Relaxed structures: In7GaTe3Se5

In In7GaTe3Se5, one Se atom in 15 (site 2 of 5) was replaced by P, S or As. All runs used one cell of 48 atoms, in which the atoms and the lattice relaxed.

In7GaTe3Se5 (P3m1), relaxed in r2SCAN+rVV10:
{"group": "P3m1", "cell": {"a": 4.098, "c": 34.324}, "sites": [["Ga", "1c", "2/3", "1/3", 0.6673], ["In", "1b", "1/3", "2/3", 0.336], ["In", "1b", "1/3", "2/3", 0.4166], ["In", "1b", "1/3", "2/3", 0.8371], ["In", "1b", "1/3", "2/3", 0.918], ["In", "1c", "2/3", "1/3", 0.0798], ["In", "1c", "2/3", "1/3", 0.1611], ["In", "1c", "2/3", "1/3", 0.5909], ["Se", "1b", "1/3", "2/3", 0.0442], ["Se", "1b", "1/3", "2/3", 0.1968], ["Se", "1b", "1/3", "2/3", 0.5555], ["Se", "1b", "1/3", "2/3", 0.6967], ["Se", "1c", "2/3", "1/3", 0.9537], ["Te", "1c", "2/3", "1/3", 0.2925], ["Te", "1c", "2/3", "1/3", 0.4601], ["Te", "1c", "2/3", "1/3", 0.7936]]}

P substituting for Se (site 2 of 5) in In7GaTe3Se5 (P3m1), 1 in 15, spin-polarized, relaxed in r2SCAN+D3(BJ):
{"group": "P31m", "cell": {"a": 7.121, "c": 33.966}, "sites": [["Ga", "3c", 0, 0.6667, 0.6673], ["In", "1a", 0, 0, 0.3332], ["In", "1a", 0, 0, 0.4145], ["In", "1a", 0, 0, 0.8381], ["In", "1a", 0, 0, 0.9199], ["In", "2b", "1/3", "2/3", 0.3325], ["In", "2b", "1/3", "2/3", 0.4141], ["In", "2b", "1/3", "2/3", 0.838], ["In", "2b", "1/3", "2/3", 0.9199], ["In", "3c", 0, 0.6667, 0.5901], ["In", "3c", 0, 0.6668, 0.0821], ["In", "3c", 0, 0.6833, 0.1646], ["P", "1a", 0, 0, 0.1979], ["Se", "1a", 0, 0, 0.046], ["Se", "1a", 0, 0, 0.5546], ["Se", "1a", 0, 0, 0.6967], ["Se", "2b", "1/3", "2/3", 0.0463], ["Se", "2b", "1/3", "2/3", 0.196], ["Se", "2b", "1/3", "2/3", 0.5547], ["Se", "2b", "1/3", "2/3", 0.6967], ["Se", "3c", 0, 0.6666, 0.9554], ["Te", "3c", 0, 0.666, 0.4579], ["Te", "3c", 0, 0.6667, 0.7944], ["Te", "3c", 0, 0.6682, 0.2892]]}

P substituting for Se (site 2 of 5) in In7GaTe3Se5 (P3m1), 1 in 15, spin-polarized, relaxed in rVV10:
{"group": "P31m", "cell": {"a": 7.283, "c": 33.877}, "sites": [["Ga", "3c", 0, 0.3333, 0.3314], ["In", "1a", 0, 0, 0.0797], ["In", "1a", 0, 0, 0.1633], ["In", "1a", 0, 0, 0.5839], ["In", "1a", 0, 0, 0.6671], ["In", "2b", "1/3", "2/3", 0.0797], ["In", "2b", "1/3", "2/3", 0.1633], ["In", "2b", "1/3", "2/3", 0.5846], ["In", "2b", "1/3", "2/3", 0.668], ["In", "3c", 0, 0.3147, 0.8347], ["In", "3c", 0, 0.3332, 0.4106], ["In", "3c", 0, 0.3334, 0.9192], ["P", "1a", 0, 0, 0.8002], ["Se", "1a", 0, 0, 0.3014], ["Se", "1a", 0, 0, 0.4469], ["Se", "1a", 0, 0, 0.9558], ["Se", "2b", "1/3", "2/3", 0.3014], ["Se", "2b", "1/3", "2/3", 0.4468], ["Se", "2b", "1/3", "2/3", 0.803], ["Se", "2b", "1/3", "2/3", 0.9556], ["Se", "3c", 0, 0.3334, 0.0433], ["Te", "3c", 0, 0.3313, 0.7121], ["Te", "3c", 0, 0.3333, 0.2076], ["Te", "3c", 0, 0.3343, 0.54]]}

S substituting for Se (site 2 of 5) in In7GaTe3Se5 (P3m1), 1 in 15, relaxed in r2SCAN+D3(BJ):
{"group": "P31m", "cell": {"a": 7.096, "c": 34.317}, "sites": [["Ga", "3c", 0, 0.3333, 0.3328], ["In", "1a", 0, 0, 0.0817], ["In", "1a", 0, 0, 0.1627], ["In", "1a", 0, 0, 0.5837], ["In", "1a", 0, 0, 0.6642], ["In", "2b", "1/3", "2/3", 0.0818], ["In", "2b", "1/3", "2/3", 0.1627], ["In", "2b", "1/3", "2/3", 0.584], ["In", "2b", "1/3", "2/3", 0.6646], ["In", "3c", 0, 0.3271, 0.838], ["In", "3c", 0, 0.3316, 0.9193], ["In", "3c", 0, 0.3333, 0.4093], ["S", "1a", 0, 0, 0.8065], ["Se", "1a", 0, 0, 0.3036], ["Se", "1a", 0, 0, 0.4446], ["Se", "1a", 0, 0, 0.9554], ["Se", "2b", "1/3", "2/3", 0.3036], ["Se", "2b", "1/3", "2/3", 0.4446], ["Se", "2b", "1/3", "2/3", 0.8029], ["Se", "2b", "1/3", "2/3", 0.9545], ["Se", "3c", 0, 0.3335, 0.0461], ["Te", "3c", 0, 0.3324, 0.7079], ["Te", "3c", 0, 0.3333, 0.2061], ["Te", "3c", 0, 0.3338, 0.5404]]}

S substituting for Se (site 2 of 5) in In7GaTe3Se5 (P3m1), 1 in 15, relaxed in rVV10:
{"group": "P31m", "cell": {"a": 7.266, "c": 34.062}, "sites": [["Ga", "3c", 0, 0.6667, 0.6686], ["In", "1a", 0, 0, 0.3345], ["In", "1a", 0, 0, 0.4172], ["In", "1a", 0, 0, 0.8362], ["In", "1a", 0, 0, 0.9194], ["In", "2b", "1/3", "2/3", 0.334], ["In", "2b", "1/3", "2/3", 0.4168], ["In", "2b", "1/3", "2/3", 0.8362], ["In", "2b", "1/3", "2/3", 0.9193], ["In", "3c", 0, 0.6667, 0.5899], ["In", "3c", 0, 0.6685, 0.0796], ["In", "3c", 0, 0.6734, 0.1631], ["S", "1a", 0, 0, 0.1951], ["Se", "1a", 0, 0, 0.0427], ["Se", "1a", 0, 0, 0.5537], ["Se", "1a", 0, 0, 0.6986], ["Se", "2b", "1/3", "2/3", 0.0437], ["Se", "2b", "1/3", "2/3", 0.1989], ["Se", "2b", "1/3", "2/3", 0.5537], ["Se", "2b", "1/3", "2/3", 0.6986], ["Se", "3c", 0, 0.6665, 0.9557], ["Te", "3c", 0, 0.6661, 0.4612], ["Te", "3c", 0, 0.6667, 0.792], ["Te", "3c", 0, 0.6677, 0.29]]}

As substituting for Se (site 2 of 5) in In7GaTe3Se5 (P3m1), 1 in 15, spin-polarized, relaxed in r2SCAN+D3(BJ):
{"group": "P31m", "cell": {"a": 7.131, "c": 33.987}, "sites": [["As", "1a", 0, 0, 0.2], ["Ga", "3c", 0, 0.6667, 0.6674], ["In", "1a", 0, 0, 0.3336], ["In", "1a", 0, 0, 0.415], ["In", "1a", 0, 0, 0.8378], ["In", "1a", 0, 0, 0.9196], ["In", "2b", "1/3", "2/3", 0.3331], ["In", "2b", "1/3", "2/3", 0.4146], ["In", "2b", "1/3", "2/3", 0.8378], ["In", "2b", "1/3", "2/3", 0.9196], ["In", "3c", 0, 0.666, 0.0814], ["In", "3c", 0, 0.6667, 0.5902], ["In", "3c", 0, 0.6782, 0.1639], ["Se", "1a", 0, 0, 0.0458], ["Se", "1a", 0, 0, 0.5549], ["Se", "1a", 0, 0, 0.6967], ["Se", "2b", "1/3", "2/3", 0.0456], ["Se", "2b", "1/3", "2/3", 0.1958], ["Se", "2b", "1/3", "2/3", 0.5549], ["Se", "2b", "1/3", "2/3", 0.6967], ["Se", "3c", 0, 0.6666, 0.955], ["Te", "3c", 0, 0.6661, 0.4583], ["Te", "3c", 0, 0.6667, 0.7942], ["Te", "3c", 0, 0.6679, 0.2898]]}

As substituting for Se (site 2 of 5) in In7GaTe3Se5 (P3m1), 1 in 15, spin-polarized, relaxed in rVV10:
{"group": "P31m", "cell": {"a": 7.296, "c": 33.902}, "sites": [["As", "1a", 0, 0, 0.202], ["Ga", "3c", 0, 0.6668, 0.6687], ["In", "1a", 0, 0, 0.3336], ["In", "1a", 0, 0, 0.4167], ["In", "1a", 0, 0, 0.8364], ["In", "1a", 0, 0, 0.92], ["In", "2b", "1/3", "2/3", 0.3325], ["In", "2b", "1/3", "2/3", 0.416], ["In", "2b", "1/3", "2/3", 0.8364], ["In", "2b", "1/3", "2/3", 0.92], ["In", "3c", 0, 0.6658, 0.0801], ["In", "3c", 0, 0.6668, 0.5896], ["In", "3c", 0, 0.6794, 0.1645], ["Se", "1a", 0, 0, 0.0439], ["Se", "1a", 0, 0, 0.5534], ["Se", "1a", 0, 0, 0.6987], ["Se", "2b", "1/3", "2/3", 0.0436], ["Se", "2b", "1/3", "2/3", 0.1968], ["Se", "2b", "1/3", "2/3", 0.5535], ["Se", "2b", "1/3", "2/3", 0.6986], ["Se", "3c", 0, 0.6667, 0.9562], ["Te", "3c", 0, 0.6657, 0.4604], ["Te", "3c", 0, 0.6667, 0.7923], ["Te", "3c", 0, 0.6688, 0.2885]]}

As substituting for Se (site 2 of 5) in In7GaTe3Se5 (P3m1), 1 in 15, spin-polarized, relaxed in r2SCAN+rVV10:
{"group": "P31m", "cell": {"a": 7.124, "c": 33.94}, "sites": [["As", "1a", 0, 0, 0.7998], ["Ga", "3c", 0, 0.6667, 0.3325], ["In", "1a", 0, 0, 0.0803], ["In", "1a", 0, 0, 0.1622], ["In", "1a", 0, 0, 0.585], ["In", "1a", 0, 0, 0.6664], ["In", "2b", "1/3", "2/3", 0.0804], ["In", "2b", "1/3", "2/3", 0.1623], ["In", "2b", "1/3", "2/3", 0.5853], ["In", "2b", "1/3", "2/3", 0.6669], ["In", "3c", 0, 0.6659, 0.9187], ["In", "3c", 0, 0.6667, 0.4098], ["In", "3c", 0, 0.6782, 0.8361], ["Se", "1a", 0, 0, 0.303], ["Se", "1a", 0, 0, 0.4454], ["Se", "1a", 0, 0, 0.9545], ["Se", "2b", "1/3", "2/3", 0.3031], ["Se", "2b", "1/3", "2/3", 0.4454], ["Se", "2b", "1/3", "2/3", 0.804], ["Se", "2b", "1/3", "2/3", 0.9547], ["Se", "3c", 0, 0.6666, 0.0448], ["Te", "3c", 0, 0.6662, 0.5414], ["Te", "3c", 0, 0.6667, 0.206], ["Te", "3c", 0, 0.6679, 0.7104]]}
